Crystal record: Cs2Pb2Cl3I3 (Pmmm)

The starting structure is that of CsPbCl3 (Pm-3m), with half of the Cl replaced by I in one ordered arrangement.

How was it computed?
Structure relaxed by PBEsol in the program VASP. Also run on that structure: the hybrid HSE06@PBE (GPAW). Relaxed separately: the machine-learned potential PET-OMAD-S.

Computing times, on virtual CPUs of a shared server
Method | k-points | One run
PBEsol (VASP) | 4×4×3 | not given
rSCAN (VASP) | 4×4×3 | not given
HSE06@PBE (GPAW) | 3×2×1 | 85 s on 4 CPUs
PET-OMAD-S | n/a | under 1 s on 1 CPU
One run is the wall time to compute the 10-atom cell from scratch, at fixed geometry with those k-points, plus any analysis of its bands, orbitals and charges, which differs between methods.

A machine-learned potential finds that this structure, once disturbed, distorts and gains at least 33 meV per atom. The HSE06@PBE k-mesh misses a band edge, which was reached by a step of 0.60 eV along the PBEsol bands. Spin-orbit coupling is left out of the properties listed below, though the crystal holds I and Pb. The formation energy's elemental references include the I2 molecule.

What does the calculation predict?
Property | Method and value
Band gap (eV) | PBEsol gives 1.16, HSE06@PBE gives 1.79
Formation energy (eV/atom) | PBEsol gives −1.319, PET-OMAD-S gives −1.305
Volume per atom (Å³) | PBEsol gives 42.41, PET-OMAD-S gives 42.14
Harmonic-mean electron mass (m_e) | PBEsol gives 0.157

In PBEsol the gap is direct; the valence edge is mainly I p and Pb s; the conduction edge is mainly Pb p. Local-orbital PBE in the program CP2K disagrees on the volume per atom, giving 45.93 Å³.

What is known of its stability?
At 0 K, PET-OMAD-S finds it unstable, with imaginary vibration at the zone centre (down to 80i cm⁻¹).

Where are the atoms?
The crystal is orthorhombic (Pmmm). Its primitive cell in extended XYZ format, in Å:
10
Lattice="6.0368 0 0 0 6.2897 0 0 0 11.1706" pbc="T T T"
Cl 3.018 3.145 8.365
Cl 3.018 3.145 2.806
Cl 0 3.145 5.585
I 0 3.145 0
I 3.018 0 0
I 3.018 0 5.585
Cs 0 0 8.307
Cs 0 0 2.864
Pb 3.018 3.145 0
Pb 3.018 3.145 5.585